Relaxed structures: InGaSb2

One point defect at a time was put into InGaSb2: In vacancy (site 3 of 3); Sb vacancy (site 1 of 6); Sb vacancy (site 2 of 6). The perfect cell has 24 atoms. Its lattice was held, and the atoms relaxed.

InGaSb2 (Pm), relaxed in r2SCAN (our DFT code):
{"group": "Pm", "cell": {"a": 7.775, "b": 4.487, "c": 11.012, "beta": 90.0}, "sites": [["Ga", "1a", 0.335, 0, 0.3267], ["Ga", "1b", 0.4996, 0.5, 0.006], ["Ga", "1b", 0.8307, 0.5, 0.3334], ["In", "1a", 0.6642, 0, 0.669], ["In", "1a", 0.9998, 0, 0.0054], ["In", "1b", 0.1697, 0.5, 0.6616], ["Sb", "1a", 0.3361, 0, 0.5674], ["Sb", "1a", 0.654, 0, 0.9257], ["Sb", "1a", 0.9991, 0, 0.2615], ["Sb", "1b", 0.18, 0.5, 0.9187], ["Sb", "1b", 0.5, 0.5, 0.2492], ["Sb", "1b", 0.8316, 0.5, 0.5754]]}

InGaSb2 (Pm), relaxed in PBEsol (our DFT code):
{"group": "Pm", "cell": {"a": 7.733, "b": 4.469, "c": 10.956, "beta": 90.05}, "sites": [["Ga", "1a", 0.4999, 0, 0.9941], ["Ga", "1a", 0.8306, 0, 0.6668], ["Ga", "1b", 0.3351, 0.5, 0.6736], ["In", "1a", 0.1697, 0, 0.3383], ["In", "1b", 0.6644, 0.5, 0.3307], ["In", "1b", 0.9998, 0.5, 0.9946], ["Sb", "1a", 0.1799, 0, 0.0814], ["Sb", "1a", 0.4999, 0, 0.7507], ["Sb", "1a", 0.8315, 0, 0.4245], ["Sb", "1b", 0.3361, 0.5, 0.4326], ["Sb", "1b", 0.654, 0.5, 0.0742], ["Sb", "1b", 0.9989, 0.5, 0.7384]]}

InGaSb2 (Pm), relaxed in N12 (VASP):
{"group": "Pm", "cell": {"a": 7.746, "b": 4.476, "c": 10.97, "beta": 90.04}, "sites": [["Ga", "1a", 0.3353, 0, 0.6727], ["Ga", "1b", 0.4996, 0.5, 0.9945], ["Ga", "1b", 0.8307, 0.5, 0.6672], ["In", "1a", 0.6647, 0, 0.3312], ["In", "1a", 0.9999, 0, 0.9946], ["In", "1b", 0.1693, 0.5, 0.3383], ["Sb", "1a", 0.336, 0, 0.4316], ["Sb", "1a", 0.6543, 0, 0.0745], ["Sb", "1a", 0.9994, 0, 0.7386], ["Sb", "1b", 0.1794, 0.5, 0.0813], ["Sb", "1b", 0.4998, 0.5, 0.7509], ["Sb", "1b", 0.8316, 0.5, 0.4247]]}

InGaSb2 (Pm), relaxed in r2SCAN+SOC (our DFT code):
{"group": "Pm", "cell": {"a": 7.772, "b": 4.489, "c": 11.011, "beta": 90.01}, "sites": [["Ga", "1a", 0.335, 0, 0.6734], ["Ga", "1b", 0.4998, 0.5, 0.994], ["Ga", "1b", 0.8309, 0.5, 0.6666], ["In", "1a", 0.6643, 0, 0.3311], ["In", "1a", 0.9997, 0, 0.9947], ["In", "1b", 0.1698, 0.5, 0.3383], ["Sb", "1a", 0.3359, 0, 0.4326], ["Sb", "1a", 0.6539, 0, 0.0744], ["Sb", "1a", 0.9991, 0, 0.7386], ["Sb", "1b", 0.1799, 0.5, 0.0812], ["Sb", "1b", 0.5001, 0.5, 0.7507], ["Sb", "1b", 0.8316, 0.5, 0.4245]]}

InGaSb2 (Pm), relaxed in HSE06 (our DFT code):
{"group": "Pm", "cell": {"a": 7.75, "b": 4.475, "c": 10.98, "beta": 90.02}, "sites": [["Ga", "1a", 0.3351, 0, 0.6723], ["Ga", "1b", 0.4998, 0.5, 0.9946], ["Ga", "1b", 0.8312, 0.5, 0.6658], ["In", "1a", 0.6641, 0, 0.3317], ["In", "1a", 0.9998, 0, 0.9956], ["In", "1b", 0.1697, 0.5, 0.3385], ["Sb", "1a", 0.3355, 0, 0.4315], ["Sb", "1a", 0.6543, 0, 0.0749], ["Sb", "1a", 0.9992, 0, 0.7394], ["Sb", "1b", 0.1794, 0.5, 0.0814], ["Sb", "1b", 0.5003, 0.5, 0.7506], ["Sb", "1b", 0.8316, 0.5, 0.4237]]}

A neutral In vacancy (site 3 of 3) in InGaSb2 (Pm), 24-atom cell, relaxed in r2SCAN (our DFT code):
23
Lattice="-7.7753 -4.4874 0 7.7753 -4.4874 0 0 4.4874 11.0119" pbc="T T T"
In -0.057 -4.395 0.005
In -0.057 -0.092 0.005
Sb -5.105 -4.476 0.836
Sb 2.671 -4.499 0.836
Sb -1.398 -6.731 0.922
Sb -1.47 -2.244 1.188
In 2.674 -4.419 3.719
In 2.674 -0.069 3.719
In 6.375 -2.244 3.798
Sb -2.41 -4.177 4.632
Sb 1.029 -2.244 4.615
Sb -2.41 -0.31 4.632
Sb -6.459 -2.244 4.651
Ga -2.597 -4.464 7.292
Ga -6.459 -2.244 7.328
Ga 1.303 -2.244 7.289
Ga -2.597 -0.024 7.292
Sb -0.008 -4.492 8.156
Sb 3.907 -2.244 8.185
Sb -0.008 0.005 8.156
Sb -3.881 -2.244 8.263
Ga -3.827 2.244 10.924
Ga -3.895 -2.244 10.965

A neutral In vacancy (site 3 of 3) in InGaSb2 (Pm), 24-atom cell, relaxed in PBEsol (our DFT code):
23
Lattice="-7.733 -4.4688 -0.003 7.733 -4.4688 0.003 0.0043 4.4688 10.9561" pbc="T T T"
In -0.071 -4.352 0.022
In -0.071 -0.117 0.022
Sb -5.077 -4.453 0.835
Sb 2.656 -4.485 0.838
Sb -1.385 -6.703 0.921
Sb -1.473 -2.234 1.29
In 2.672 -4.379 3.714
In 2.672 -0.09 3.714
In 6.316 -2.234 3.793
Sb -2.353 -4.086 4.565
Sb -6.422 -2.234 4.616
Sb 0.951 -2.234 4.57
Sb -2.353 -0.383 4.565
Ga -2.576 -4.44 7.225
Ga 1.296 -2.234 7.246
Ga -2.576 -0.029 7.225
Ga -6.421 -2.234 7.287
Sb -0.007 -4.474 8.124
Sb 3.899 -2.234 8.127
Sb -0.007 0.005 8.124
Sb -3.851 -2.234 8.21
Ga -3.874 -2.234 10.906
Ga -3.783 2.234 10.865

A neutral In vacancy (site 3 of 3) in InGaSb2 (Pm), 24-atom cell, relaxed in N12 (VASP):
23
Lattice="-7.7463 -4.4756 -0.0028 7.7463 -4.4756 0.0028 0.0039 4.4756 10.9704" pbc="T T T"
In -0.06 -4.38 0.008
In -0.06 -0.096 0.008
Sb -5.086 -4.463 0.833
Sb 2.66 -4.488 0.836
Sb -1.389 -6.713 0.918
Sb -1.462 -2.238 1.211
In 2.665 -4.404 3.706
In 2.665 -0.072 3.706
In 6.351 -2.238 3.785
Sb -2.391 -4.154 4.603
Sb -6.433 -2.238 4.626
Sb 1.008 -2.238 4.591
Sb -2.391 -0.322 4.603
Ga -2.585 -4.451 7.26
Ga -6.432 -2.238 7.296
Ga 1.3 -2.238 7.261
Ga -2.585 -0.024 7.26
Sb -0.005 -4.481 8.126
Sb -0.005 0.005 8.126
Sb -3.863 -2.238 8.23
Sb 3.897 -2.238 8.155
Ga -3.878 -2.238 10.925
Ga -3.805 2.238 10.883

A neutral In vacancy (site 3 of 3) in InGaSb2 (Pm), 24-atom cell, relaxed in r2SCAN+SOC (our DFT code):
23
Lattice="-7.7723 -4.4887 -0.0005 7.7723 -4.4887 0.0005 0.0007 4.4887 11.0106" pbc="T T T"
In -0.06 -4.397 0.003
In -0.06 -0.091 0.003
Sb -5.103 -4.476 0.834
Sb 2.669 -4.501 0.835
Sb -1.396 -6.733 0.918
Sb -1.466 -2.244 1.18
In 2.673 -4.423 3.717
In 2.673 -0.065 3.717
In 6.376 -2.244 3.795
Sb -2.414 -4.19 4.636
Sb -6.456 -2.244 4.649
Sb 1.041 -2.244 4.616
Sb -2.414 -0.299 4.636
Ga -2.596 -4.467 7.296
Ga -6.457 -2.244 7.328
Ga 1.302 -2.244 7.29
Ga -2.596 -0.021 7.296
Sb -0.006 -4.493 8.154
Sb 3.905 -2.244 8.187
Sb -0.006 0.005 8.154
Sb -3.878 -2.244 8.261
Ga 3.947 -2.244 10.923
Ga -3.896 -2.244 10.963

A neutral In vacancy (site 3 of 3) in InGaSb2 (Pm), 24-atom cell, relaxed in HSE06 (our DFT code):
23
Lattice="-7.7497 -4.4753 -0.0013 7.7497 -4.4753 0.0013 0.0018 4.4753 10.98" pbc="T T T"
In -0.07 -4.365 0.012
In -0.07 -0.111 0.012
Sb -5.096 -4.459 0.813
Sb 2.653 -4.491 0.814
Sb -1.385 -6.713 0.907
Sb -1.47 -2.238 1.247
In 2.653 -4.437 3.68
In 2.653 -0.038 3.68
In 6.361 -2.238 3.763
Sb -2.406 -4.148 4.608
Sb -6.451 -2.238 4.637
Sb 1.061 -2.238 4.617
Sb -2.406 -0.327 4.608
Ga -2.581 -4.441 7.272
Ga -6.435 -2.238 7.313
Ga 1.297 -2.238 7.293
Ga -2.581 -0.034 7.272
Sb -0.006 -4.483 8.14
Sb -0.006 0.008 8.14
Sb -3.868 -2.238 8.239
Sb 3.904 -2.238 8.152
Ga -3.879 -2.238 10.947
Ga -3.789 2.238 10.895

A neutral Sb vacancy (site 1 of 6) in InGaSb2 (Pm), 24-atom cell, relaxed in r2SCAN (our DFT code) (doubtful: the k-mesh, or the interpolation on it, may be too coarse):
23
Lattice="-7.7753 -4.4874 0 7.7753 -4.4874 0 0 4.4874 11.0119" pbc="T T T"
Ga -3.747 -6.718 0.062
In 7.699 -4.487 0.064
Ga -3.747 -2.256 0.062
Sb -1.187 -6.477 0.769
Sb 2.694 -4.487 0.765
Sb -1.187 -2.498 0.769
Sb -5.088 -4.487 0.855
In -1.263 -6.656 3.639
In -1.263 -2.319 3.639
In 2.451 -4.487 3.682
In 2.547 0 3.684
Sb -2.628 0 4.59
Sb -2.638 -4.487 4.777
Sb -6.514 -2.291 4.901
Sb 1.261 -2.196 4.901
Ga -3.124 0 7.202
Ga 5.206 0 7.432
Ga 1.2 -2.124 7.664
Ga 1.2 2.124 7.664
Sb -0.007 -4.487 8.25
Sb -3.901 -2.28 8.355
Sb 3.874 -2.207 8.355
In 0.38 0 9.904

A neutral Sb vacancy (site 1 of 6) in InGaSb2 (Pm), 24-atom cell, relaxed in PBEsol (our DFT code) (doubtful: the k-mesh, or the interpolation on it, may be too coarse):
23
Lattice="-7.733 -4.4688 -0.003 7.733 -4.4688 0.003 0.0043 4.4688 10.9561" pbc="T T T"
Ga -3.717 -6.688 0.074
In 7.633 -4.469 0.075
Ga -3.717 -2.25 0.074
Sb -1.156 -6.413 0.753
Sb -5.073 -4.469 0.837
Sb 2.675 -4.469 0.761
Sb -1.156 -2.524 0.753
In -1.25 -6.618 3.612
In -1.25 -2.32 3.612
In 2.427 -4.469 3.668
In 2.517 0 3.654
Sb -2.609 0 4.538
Sb -2.636 -4.469 4.75
Sb -6.479 -2.283 4.892
Sb 1.254 -2.186 4.895
Ga -3.107 0 7.152
Ga 5.182 0 7.404
Ga 1.189 -2.095 7.649
Ga 1.189 2.095 7.649
Sb 0.002 -4.469 8.211
Sb -3.878 -2.275 8.32
Sb 3.855 -2.194 8.323
In 0.403 0 9.81

A neutral Sb vacancy (site 1 of 6) in InGaSb2 (Pm), 24-atom cell, relaxed in N12 (VASP) (doubtful: the k-mesh, or the interpolation on it, may be too coarse):
23
Lattice="-7.7463 -4.4756 -0.0028 7.7463 -4.4756 0.0028 0.0039 4.4756 10.9704" pbc="T T T"
Ga -3.739 -6.702 0.069
In 7.659 -4.476 0.084
Ga -3.739 -2.249 0.069
Sb -1.185 -6.448 0.772
Sb 2.676 -4.476 0.762
Sb -1.185 -2.503 0.772
Sb -5.076 -4.476 0.852
In -1.264 -6.637 3.628
In -1.264 -2.314 3.628
In 2.454 -4.476 3.663
In 2.54 0 3.674
Sb -2.612 0 4.57
Sb -2.628 -4.476 4.761
Sb -6.487 -2.278 4.861
Sb 1.26 -2.197 4.864
Ga -3.088 0 7.182
Ga 5.184 0 7.413
Ga 1.217 -2.152 7.607
Ga 1.217 2.152 7.607
Sb -0.012 -4.476 8.233
Sb -3.881 -2.274 8.329
Sb 3.865 -2.202 8.332
In 0.373 0 9.864

A neutral Sb vacancy (site 1 of 6) in InGaSb2 (Pm), 24-atom cell, relaxed in r2SCAN+SOC (our DFT code) (doubtful: the k-mesh, or the interpolation on it, may be too coarse):
23
Lattice="-7.7723 -4.4887 -0.0005 7.7723 -4.4887 0.0005 0.0007 4.4887 11.0106" pbc="T T T"
Ga -3.747 -6.722 0.063
In 7.698 -4.489 0.06
Ga -3.747 -2.255 0.063
Sb -1.184 -6.484 0.764
Sb 2.698 -4.489 0.768
Sb -1.184 -2.493 0.764
Sb -5.083 -4.489 0.853
In -1.264 -6.66 3.637
In -1.264 -2.318 3.637
In 2.457 -4.489 3.687
In 2.539 0 3.69
Sb -2.623 0 4.591
Sb -2.638 -4.489 4.769
Sb -6.514 -2.287 4.898
Sb 1.258 -2.202 4.898
Ga -3.112 0 7.201
Ga 5.202 0 7.428
Ga 1.199 -2.118 7.663
Ga 1.199 2.118 7.663
Sb -0.005 -4.489 8.241
Sb -3.898 -2.279 8.351
Sb 3.874 -2.21 8.352
In 0.368 0 9.931

A neutral Sb vacancy (site 1 of 6) in InGaSb2 (Pm), 24-atom cell, relaxed in HSE06 (our DFT code) (doubtful: differences from other cells or methods may come from unequal k-meshes, smearings or other settings):
23
Lattice="-7.7497 -4.4753 -0.0013 7.7497 -4.4753 0.0013 0.0018 4.4753 10.98" pbc="T T T"
Ga -3.745 -6.697 0.072
In 7.685 -4.475 0.081
Ga -3.745 -2.254 0.072
Sb -1.191 -6.487 0.772
Sb -5.075 -4.475 0.848
Sb 2.7 -4.475 0.789
Sb -1.191 -2.464 0.772
In -1.267 -6.63 3.638
In -1.267 -2.32 3.638
In 2.473 -4.475 3.697
In 2.547 0 3.674
Sb -2.597 0 4.572
Sb -2.636 -4.475 4.739
Sb -6.494 -2.281 4.84
Sb 1.256 -2.194 4.841
Ga -3.105 0 7.169
Ga 5.17 0 7.379
Ga 1.237 -2.186 7.568
Ga 1.237 2.186 7.568
Sb -0.035 -4.475 8.239
Sb -3.886 -2.276 8.332
Sb 3.863 -2.199 8.334
In 0.323 0 10.054

A neutral Sb vacancy (site 2 of 6) in InGaSb2 (Pm), 24-atom cell, relaxed in r2SCAN (our DFT code):
23
Lattice="-7.7753 -4.4874 0 7.7753 -4.4874 0 0 4.4874 11.0119" pbc="T T T"
Ga 3.875 -2.244 0.017
Sb -1.336 -6.731 0.792
Sb -5.044 -4.453 0.933
Sb 2.732 -4.522 0.933
Sb -1.375 -2.244 0.883
In 6.04 -2.244 3.584
In -1.111 -2.244 3.748
In 2.304 -5.06 3.825
In -5.471 -3.915 3.825
Sb 1.578 -2.244 4.507
Sb -2.7 -4.372 4.698
Sb -2.7 -0.115 4.698
Ga 1.409 -2.244 7.157
Ga -2.581 0.04 7.345
Ga 5.194 -0.04 7.345
Ga 1.362 2.244 7.708
Sb 0.042 -4.44 8.064
Sb 0.042 -0.047 8.064
Sb -3.796 -2.244 8.281
Sb 3.913 -2.244 8.253
Ga 3.894 -2.244 10.936
In -7.678 -0.047 10.936
In 0.097 0.047 10.936

A neutral Sb vacancy (site 2 of 6) in InGaSb2 (Pm), 24-atom cell, relaxed in PBEsol (our DFT code):
23
Lattice="-7.733 -4.4688 -0.003 7.733 -4.4688 0.003 0.0043 4.4688 10.9561" pbc="T T T"
Ga 3.853 -2.234 0.046
Sb -1.306 -6.703 0.769
Sb -1.365 -2.234 0.884
Sb 2.724 -4.505 0.972
Sb -5.009 -4.433 0.969
In 5.99 -2.234 3.557
In -1.087 -2.234 3.739
In 2.237 -5.086 3.846
In -5.496 -3.851 3.843
Sb 1.617 -2.234 4.454
Sb -2.717 -4.34 4.662
Sb -2.717 -0.129 4.662
Ga 1.409 -2.234 7.098
Ga -2.558 0.038 7.308
Ga 5.175 -0.038 7.311
Ga 1.377 2.234 7.595
Sb 0.056 -4.422 8.008
Sb 0.056 -0.046 8.008
Sb 3.894 -2.234 8.216
Sb -3.76 -2.234 8.25
Ga 3.868 -2.234 10.89
In -7.614 -0.06 10.867
In 0.119 0.06 10.87

A neutral Sb vacancy (site 2 of 6) in InGaSb2 (Pm), 24-atom cell, relaxed in N12 (VASP):
23
Lattice="-7.7463 -4.4756 -0.0028 7.7463 -4.4756 0.0028 0.0039 4.4756 10.9704" pbc="T T T"
Ga 3.847 -2.238 0.008
Sb -1.345 -6.713 0.785
Sb 2.713 -4.51 0.924
Sb -5.033 -4.441 0.922
Sb -1.374 -2.238 0.882
In 6.003 -2.238 3.569
In -1.093 -2.238 3.732
In 2.316 -5.032 3.806
In -5.431 -3.919 3.803
Sb 1.586 -2.238 4.494
Sb -2.679 -4.355 4.685
Sb -2.679 -0.121 4.685
Ga 1.403 -2.238 7.137
Ga -2.563 0.04 7.325
Ga 5.183 -0.04 7.328
Ga 1.359 2.238 7.662
Sb 0.045 -4.427 8.044
Sb 0.045 -0.048 8.044
Sb -3.777 -2.238 8.242
Sb 3.901 -2.238 8.221
Ga 3.878 -2.238 10.892
In -7.656 -0.046 10.898
In 0.09 0.046 10.901

A neutral Sb vacancy (site 2 of 6) in InGaSb2 (Pm), 24-atom cell, relaxed in r2SCAN+SOC (our DFT code):
23
Lattice="-7.7723 -4.4887 -0.0005 7.7723 -4.4887 0.0005 0.0007 4.4887 11.0106" pbc="T T T"
Ga 3.871 -2.244 0.021
Sb -1.336 -6.733 0.795
Sb -5.043 -4.453 0.933
Sb 2.729 -4.524 0.933
Sb -1.373 -2.244 0.882
In 6.038 -2.244 3.589
In -1.107 -2.244 3.746
In 2.303 -5.068 3.824
In -5.47 -3.91 3.823
Sb 1.585 -2.244 4.5
Sb -2.7 -4.37 4.698
Sb -2.7 -0.119 4.698
Ga 1.41 -2.244 7.151
Ga -2.579 0.039 7.346
Ga 5.193 -0.039 7.347
Ga 1.362 2.244 7.704
Sb 0.043 -4.44 8.063
Sb 0.043 -0.048 8.063
Sb -3.794 -2.244 8.283
Sb 3.912 -2.244 8.251
Ga 3.893 -2.244 10.934
In -7.676 -0.045 10.934
In 0.096 0.045 10.934

A neutral Sb vacancy (site 2 of 6) in InGaSb2 (Pm), 24-atom cell, relaxed in HSE06 (our DFT code):
23
Lattice="-7.7497 -4.4753 -0.0013 7.7497 -4.4753 0.0013 0.0018 4.4753 10.98" pbc="T T T"
Ga 3.86 -2.238 0.015
Sb -1.326 -6.713 0.786
Sb 2.721 -4.51 0.936
Sb -5.029 -4.44 0.935
Sb -1.365 -2.238 0.876
In 6.015 -2.238 3.564
In -1.115 -2.238 3.727
In 2.297 -5.032 3.82
In -5.452 -3.919 3.819
Sb 1.557 -2.238 4.503
Sb -2.685 -4.363 4.679
Sb -2.685 -0.113 4.679
Ga 1.401 -2.238 7.149
Ga -2.569 0.04 7.322
Ga 5.181 -0.04 7.323
Ga 1.363 2.238 7.68
Sb 0.043 -4.426 8.047
Sb 0.043 -0.049 8.047
Sb -3.775 -2.238 8.245
Sb 3.903 -2.238 8.227
Ga 3.881 -2.238 10.907
In -7.649 -0.045 10.906
In 0.101 0.045 10.907
